Computed properties of Nb2Ti2GeSi (P4mm)

This crystal was modelled from Zr2Ti2GeSi (P4mm) by replacing Zr by Nb.

r2SCAN: meta-GGA DFT (our DFT code), gave the structure
HSE06: hybrid DFT (our DFT code), relaxed for itself
PBEsol: plane-wave DFT (our DFT code), relaxed for itself
MACE-MPA-0: machine-learned potential, relaxed for itself

Computing times, on virtual CPUs of a shared AMD EPYC server
Method | k-points | One run
r2SCAN (our DFT code) | 9×9×5 | 36 s on 1 CPU
PBEsol (our DFT code) | 9×9×5 | 25 s on 1 CPU
rSCAN (GPAW) | 9×9×5 | not given
HSE06 (our DFT code) | 7×7×4 | 64 s on 2 CPUs
MACE-MPA-0 | n/a | under 1 s on 1 CPU
One run is the wall time to compute the 6-atom cell from scratch, at fixed geometry with those k-points, plus any analysis of its bands, orbitals and charges, which differs between methods.

HSE06 tends to make a metal's bands too wide and its moments too large, so a GGA is often nearer to measurement. The density of states is a broadened average over interpolated bands, and can be 20% or more from the value at the Fermi level itself.

Property | r2SCAN | HSE06 | PBEsol | MACE-MPA-0
Formation energy (eV/atom) | −0.610 | −0.638 | −0.623 | −0.567
Volume per atom (Å³) | 16.02 | 15.85 | 15.68 | 15.90
Bulk modulus (GPa) | n/a | 176 | 173 | 153
Density of states at E_F (states/eV per atom) | 0.60 | 0.45 | 0.65 | n/a
Shear modulus (GPa) | n/a | 75 | 82 | 65
Debye temperature from elasticity (K) | n/a | 445 | 463 | 415
Highest phonon at Γ (cm⁻¹) | 403 | 415 | 403 | 377

It has no band gap in r2SCAN, and the states at the Fermi level are mainly Ti d and Nb d. It has none in HSE06 either. The hybrid M06-SX in the program VASP has no result, as it failed a test of convergence.

At 0 K, r2SCAN finds no imaginary vibration at the zone centre.

data_Nb2Ti2GeSi
_symmetry_space_group_name_H-M 'P4mm'
_symmetry_Int_Tables_number 99
_cell_length_a 3.627
_cell_length_b 3.627
_cell_length_c 7.307
_cell_angle_alpha 90
_cell_angle_beta 90
_cell_angle_gamma 90
loop_
_atom_site_label
_atom_site_fract_x
_atom_site_fract_y
_atom_site_fract_z
Si1 0.5 0.5 0.91
Ti1 0 0.5 0.6502
Ge1 0 0 0.381
Nb1 0 0 0.0094
Nb2 0.5 0.5 0.2723